Relaxed structures: Ru3RhAl4

The Ru and Rh atoms of Ru3RhAl4 were arranged in different patterns on the sites that they share. All patterns used one cell of 16 atoms with 8 of these sites, and the atoms and the lattice relaxed.

Ru3RhAl4 (Im-3m), relaxed in rVV10 (our DFT code):
{"group": "Im-3m", "cell": {"a": 6.033}, "sites": [["Al", "8c", 0.25, 0.25, 0.25], ["Rh", "2a", 0, 0, 0], ["Ru", "6b", 0, 0, 0.5]]}

Ru3RhAl4 (P4/mmm), P4/mmm order with 50% unlike pairs, relaxed in r2SCAN (our DFT code):
{"group": "P4/mmm", "cell": {"a": 4.21, "c": 5.973}, "sites": [["Al", "4i", 0, 0.5, 0.2494], ["Rh", "1b", 0, 0, 0.5], ["Ru", "1a", 0, 0, 0], ["Ru", "1c", 0.5, 0.5, 0], ["Ru", "1d", 0.5, 0.5, 0.5]]}

Ru3RhAl4 (P4/mmm), P4/mmm order with 50% unlike pairs, relaxed in PBEsol (VASP):
{"group": "P4/mmm", "cell": {"a": 4.202, "c": 5.958}, "sites": [["Al", "4i", 0, 0.5, 0.2498], ["Rh", "1b", 0, 0, 0.5], ["Ru", "1a", 0, 0, 0], ["Ru", "1c", 0.5, 0.5, 0], ["Ru", "1d", 0.5, 0.5, 0.5]]}

Ru3RhAl4 (P4/mmm), P4/mmm order with 50% unlike pairs, relaxed in rVV10 (our DFT code):
{"group": "P4/mmm", "cell": {"a": 4.262, "c": 6.042}, "sites": [["Al", "4i", 0, 0.5, 0.2494], ["Rh", "1b", 0, 0, 0.5], ["Ru", "1a", 0, 0, 0], ["Ru", "1c", 0.5, 0.5, 0], ["Ru", "1d", 0.5, 0.5, 0.5]]}

Ru3RhAl4 (P4/mmm), P4/mmm order with 33% unlike pairs, relaxed in r2SCAN (our DFT code):
{"group": "P4/mmm", "cell": {"a": 5.961, "c": 2.979}, "sites": [["Al", "4j", 0.2509, 0.2509, 0], ["Rh", "1b", 0, 0, 0.5], ["Ru", "1d", 0.5, 0.5, 0.5], ["Ru", "2e", 0, 0.5, 0.5]]}

Ru3RhAl4 (P4/mmm), P4/mmm order with 33% unlike pairs, relaxed in PBEsol (VASP):
{"group": "P4/mmm", "cell": {"a": 5.949, "c": 2.974}, "sites": [["Al", "4j", 0.2506, 0.2506, 0], ["Rh", "1b", 0, 0, 0.5], ["Ru", "1d", 0.5, 0.5, 0.5], ["Ru", "2e", 0, 0.5, 0.5]]}

Ru3RhAl4 (P4/mmm), P4/mmm order with 33% unlike pairs, relaxed in rVV10 (our DFT code):
{"group": "P4/mmm", "cell": {"a": 6.033, "c": 3.017}, "sites": [["Al", "4j", 0.2509, 0.2509, 0], ["Rh", "1b", 0, 0, 0.5], ["Ru", "1d", 0.5, 0.5, 0.5], ["Ru", "2e", 0, 0.5, 0.5]]}
